Relaxed structures: As2Te3

Biaxial strain was applied to As2Te3 in the (100) plane. Positive strain is tensile. The atoms and the rest of the lattice relaxed, so that the only stress is the imposed one.

As2Te3 (C2/m), relaxed in HSE06+D3 (VASP):
{"group": "C2/m", "cell": {"a": 14.475, "b": 3.991, "c": 9.939, "beta": 95.26}, "sites": [["As", "4i", 0.1157, 0, 0.4348], ["As", "4i", 0.2057, 0.5, 0.1412], ["Te", "4i", 0.0332, 0.5, 0.2834], ["Te", "4i", 0.1285, 0, 0.9669], ["Te", "4i", 0.222, 0.5, 0.663]]}

As2Te3 (C2/m), -0.8% biaxial strain in the (100) plane, relaxed in HSE06+D3 (VASP):
{"group": "C2/m", "cell": {"a": 14.531, "b": 3.96, "c": 9.861, "beta": 94.87}, "sites": [["As", "4i", 0.1152, 0, 0.4372], ["As", "4i", 0.205, 0.5, 0.1413], ["Te", "4i", 0.0331, 0.5, 0.2843], ["Te", "4i", 0.1286, 0, 0.9652], ["Te", "4i", 0.2229, 0.5, 0.6625]]}

As2Te3 (C2/m), -0.8% biaxial strain in the (100) plane, relaxed in rev-vdW-DF2 (VASP):
{"group": "C2/m", "cell": {"a": 14.425, "b": 4.038, "c": 9.814, "beta": 95.53}, "sites": [["As", "4i", 0.1156, 0, 0.4484], ["As", "4i", 0.2001, 0.5, 0.1406], ["Te", "4i", 0.0299, 0.5, 0.2867], ["Te", "4i", 0.1238, 0, 0.9604], ["Te", "4i", 0.2198, 0.5, 0.6603]]}

As2Te3 (C2/m), -0.8% biaxial strain in the (100) plane, relaxed in r2SCAN+D3(BJ) (VASP):
{"group": "C2/m", "cell": {"a": 14.62, "b": 3.987, "c": 9.875, "beta": 94.61}, "sites": [["As", "4i", 0.1176, 0, 0.4421], ["As", "4i", 0.2039, 0.5, 0.1414], ["Te", "4i", 0.0346, 0.5, 0.2883], ["Te", "4i", 0.1278, 0, 0.9656], ["Te", "4i", 0.2217, 0.5, 0.663]]}

As2Te3 (C2/m), -1.6% biaxial strain in the (100) plane, relaxed in HSE06+D3 (VASP):
{"group": "C2/m", "cell": {"a": 14.604, "b": 3.928, "c": 9.782, "beta": 94.42}, "sites": [["As", "4i", 0.1151, 0, 0.4399], ["As", "4i", 0.2043, 0.5, 0.1413], ["Te", "4i", 0.0335, 0.5, 0.2855], ["Te", "4i", 0.1287, 0, 0.9638], ["Te", "4i", 0.2239, 0.5, 0.6621]]}

As2Te3 (C2/m), -1.6% biaxial strain in the (100) plane, relaxed in rev-vdW-DF2 (VASP):
{"group": "C2/m", "cell": {"a": 14.51, "b": 4.005, "c": 9.735, "beta": 95.06}, "sites": [["As", "4i", 0.1158, 0, 0.4508], ["As", "4i", 0.1993, 0.5, 0.1402], ["Te", "4i", 0.0305, 0.5, 0.2879], ["Te", "4i", 0.1238, 0, 0.9587], ["Te", "4i", 0.2207, 0.5, 0.6609]]}

As2Te3 (C2/m), -1.6% biaxial strain in the (100) plane, relaxed in r2SCAN+D3(BJ) (VASP):
{"group": "C2/m", "cell": {"a": 14.697, "b": 3.955, "c": 9.796, "beta": 94.22}, "sites": [["As", "4i", 0.1175, 0, 0.4445], ["As", "4i", 0.2031, 0.5, 0.1412], ["Te", "4i", 0.0349, 0.5, 0.2891], ["Te", "4i", 0.1279, 0, 0.9638], ["Te", "4i", 0.2227, 0.5, 0.6629]]}

As2Te3 (C2/m), -2.4% biaxial strain in the (100) plane, relaxed in HSE06+D3 (VASP):
{"group": "C2/m", "cell": {"a": 14.693, "b": 3.896, "c": 9.703, "beta": 94.04}, "sites": [["As", "4i", 0.1149, 0, 0.4422], ["As", "4i", 0.2036, 0.5, 0.141], ["Te", "4i", 0.0339, 0.5, 0.2861], ["Te", "4i", 0.1289, 0, 0.9617], ["Te", "4i", 0.225, 0.5, 0.6619]]}

As2Te3 (C2/m), -2.4% biaxial strain in the (100) plane, relaxed in rev-vdW-DF2 (VASP):
{"group": "C2/m", "cell": {"a": 14.608, "b": 3.972, "c": 9.656, "beta": 94.59}, "sites": [["As", "4i", 0.1162, 0, 0.4532], ["As", "4i", 0.1985, 0.5, 0.1396], ["Te", "4i", 0.0313, 0.5, 0.2888], ["Te", "4i", 0.1239, 0, 0.9569], ["Te", "4i", 0.2218, 0.5, 0.6615]]}

As2Te3 (C2/m), -2.4% biaxial strain in the (100) plane, relaxed in r2SCAN+D3(BJ) (VASP):
{"group": "C2/m", "cell": {"a": 14.783, "b": 3.923, "c": 9.716, "beta": 93.86}, "sites": [["As", "4i", 0.1175, 0, 0.4469], ["As", "4i", 0.2023, 0.5, 0.1409], ["Te", "4i", 0.0354, 0.5, 0.2898], ["Te", "4i", 0.128, 0, 0.9619], ["Te", "4i", 0.2237, 0.5, 0.6629]]}

As2Te3 (C2/m), -2.4% biaxial strain in the (100) plane, other dimensions held, relaxed in HSE06+D3 (VASP):
{"group": "C2/m", "cell": {"a": 14.477, "b": 3.896, "c": 9.702, "beta": 95.04}, "sites": [["As", "4i", 0.1135, 0, 0.4406], ["As", "4i", 0.2032, 0.5, 0.1409], ["Te", "4i", 0.031, 0.5, 0.2826], ["Te", "4i", 0.1275, 0, 0.9597], ["Te", "4i", 0.2238, 0.5, 0.6604]]}

As2Te3 (C2/m), -2.4% biaxial strain in the (100) plane, other dimensions held, relaxed in rev-vdW-DF2 (VASP):
{"group": "C2/m", "cell": {"a": 14.347, "b": 3.972, "c": 9.656, "beta": 95.88}, "sites": [["As", "4i", 0.1144, 0, 0.4512], ["As", "4i", 0.198, 0.5, 0.1396], ["Te", "4i", 0.0279, 0.5, 0.2842], ["Te", "4i", 0.1223, 0, 0.9547], ["Te", "4i", 0.2204, 0.5, 0.6594]]}

As2Te3 (C2/m), -2.4% biaxial strain in the (100) plane, other dimensions held, relaxed in r2SCAN+D3(BJ) (VASP):
{"group": "C2/m", "cell": {"a": 14.556, "b": 3.923, "c": 9.715, "beta": 94.87}, "sites": [["As", "4i", 0.1164, 0, 0.4457], ["As", "4i", 0.2018, 0.5, 0.1408], ["Te", "4i", 0.0328, 0.5, 0.2865], ["Te", "4i", 0.1265, 0, 0.9601], ["Te", "4i", 0.2223, 0.5, 0.6613]]}
